Relaxed structures: Pb2ZrTiO6

In Pb2ZrTiO6, every Pb atom was replaced by Ge, Sr, Sn or Ba. Each began in the structure of Pb2ZrTiO6, and the atoms and the lattice relaxed within its symmetry.

Ge2ZrTiO6 (Pmm2), unstable to distortion according to a learned potential, relaxed in PBE (VASP):
{"group": "Pmm2", "cell": {"a": 3.922, "b": 5.683, "c": 6.062}, "sites": [["Ge", "1a", 0, 0, 0.9198], ["Ge", "1b", 0, 0.5, 0.3838], ["O", "1a", 0, 0, 0.603], ["O", "1b", 0, 0.5, 0.0697], ["O", "2h", 0.5, 0.2405, 0.821], ["O", "2h", 0.5, 0.271, 0.2974], ["Ti", "1d", 0.5, 0.5, 0.9989], ["Zr", "1c", 0.5, 0, 0.5019]]}

Sr2ZrTiO6 (Pmm2), unstable to distortion according to a learned potential, relaxed in PBE (VASP):
{"group": "Pmm2", "cell": {"a": 4.077, "b": 5.728, "c": 5.743}, "sites": [["O", "1a", 0, 0, 0.5382], ["O", "1b", 0, 0.5, 0.0263], ["O", "2h", 0.5, 0.2557, 0.7851], ["O", "2h", 0.5, 0.2596, 0.2696], ["Sr", "1a", 0, 0, 0.0086], ["Sr", "1b", 0, 0.5, 0.5031], ["Ti", "1d", 0.5, 0.5, 0.0128], ["Zr", "1c", 0.5, 0, 0.5155]]}

Sn2ZrTiO6 (Pmm2), unstable to distortion according to a learned potential, relaxed in PBE (VASP):
{"group": "Pmm2", "cell": {"a": 3.995, "b": 5.785, "c": 6.03}, "sites": [["O", "1a", 0, 0, 0.5844], ["O", "1b", 0, 0.5, 0.0547], ["O", "2h", 0.5, 0.2438, 0.8142], ["O", "2h", 0.5, 0.2684, 0.2926], ["Sn", "1a", 0, 0, 0.9496], ["Sn", "1b", 0, 0.5, 0.4163], ["Ti", "1d", 0.5, 0.5, 0.9948], ["Zr", "1c", 0.5, 0, 0.5004]]}

Ba2ZrTiO6 (Pmm2), held on the lattice of Pb2ZrTiO6, relaxed in PBE (VASP):
{"group": "Pmm2", "cell": {"a": 4.066, "b": 5.776, "c": 5.943}, "sites": [["Ba", "1a", 0, 0, 0.0157], ["Ba", "1b", 0, 0.5, 0.5126], ["O", "1a", 0, 0, 0.5375], ["O", "1b", 0, 0.5, 0.0235], ["O", "2h", 0.5, 0.2556, 0.2686], ["O", "2h", 0.5, 0.2589, 0.784], ["Ti", "1d", 0.5, 0.5, 0.0082], ["Zr", "1c", 0.5, 0, 0.5113]]}
